Crystal record: Hf5MoN6 (P-62m)

The starting structure is that of HfN (P6_3/mmc), with 1/6 of the Hf replaced by Mo in one ordered arrangement.

Structure relaxed by r2SCAN in our DFT code. Also run on that structure: the hybrid HSE06 (our DFT code). Relaxed separately: PBEsol (our DFT code) and the machine-learned potential PET-OMat-S.

Computing times, on virtual CPUs of a shared AMD EPYC server
Method | k-points | One run
r2SCAN (our DFT code) | 7×7×6 | 83 s on 1 CPU
r2SCAN (VASP) | 7×7×6 | not given
PBEsol (our DFT code) | 7×7×6 | 42 s on 1 CPU
HLE17 (VASP) | 7×7×6 | not given
r2SCAN+SOC (our DFT code) | 7×7×6 | 2.6 min on 4 CPUs
HSE06 (our DFT code) | 7×7×6 | 2.1 min on 8 CPUs
PET-OMat-S | n/a | under 1 s on 1 CPU
PBEsol+DMFT (w2dynamics) | 8×8×6 | not given
One run is the wall time to compute the 12-atom cell from scratch, at fixed geometry with those k-points, plus any analysis of its bands, orbitals and charges, which differs between methods. DMFT's k-points and times are for primitive cells, which can have fewer atoms, and one run covers its bands and all the iterations of its loop.

HSE06 tends to make a metal's bands too wide and its moments too large, so a GGA is often nearer to measurement. The density of states is a broadened average over interpolated bands, and can be 20% or more from the value at the Fermi level itself.

The crystal is hexagonal (P-62m). Its primitive cell in fractional coordinates:
a, b, c = 5.344, 5.344, 5.506 Å; α, β, γ = 90°, 90°, 120°
N 0 0.6654 0.7491
N 0 0.6654 0.2509
N 0.3346 0.3346 0.7491
N 0.3346 0.3346 0.2509
N 0.6654 0 0.7491
N 0.6654 0 0.2509
Mo 0 0 0.5
Hf 0.3333 0.6667 0.5
Hf 0.3228 0 0
Hf 0.6667 0.3333 0.5
Hf 0.6772 0.6772 0
Hf 0 0.3228 0

At 0 K, PBEsol finds no imaginary vibration at the zone centre.

Property | r2SCAN | HSE06 | PBEsol | PET-OMat-S
Formation energy (eV/atom) | −1.616 | n/a | −1.609 | −1.536
Volume per atom (Å³) | 11.34 | n/a | 11.12 | 11.38
Bulk modulus (GPa) | n/a | n/a | 286 | 261
Density of states within 0.4 eV of E_F (states/eV per atom) | 0.32 | 0.25 | 0.34 | n/a
Shear modulus (GPa) | n/a | n/a | 161 | 145
Debye temperature from elasticity (K) | n/a | n/a | 515 | 492
Highest phonon at Γ (cm⁻¹) | n/a | n/a | 660 | 641

It has no band gap in r2SCAN, and the states at the Fermi level are mainly Hf d and Mo d. It has none in HSE06 either. Dynamical mean-field theory (PBEsol+DMFT in w2dynamics; U = 3.7 eV and J = 0.53 eV on Mo d; a static U of 6 eV on N p) describes the paramagnet at 600 K. Such results depend on U and J, and some true Mott insulators stay metals. The paramagnet is a Fermi liquid. It has a mass enhancement of 1.0 and no large unscreened d moment.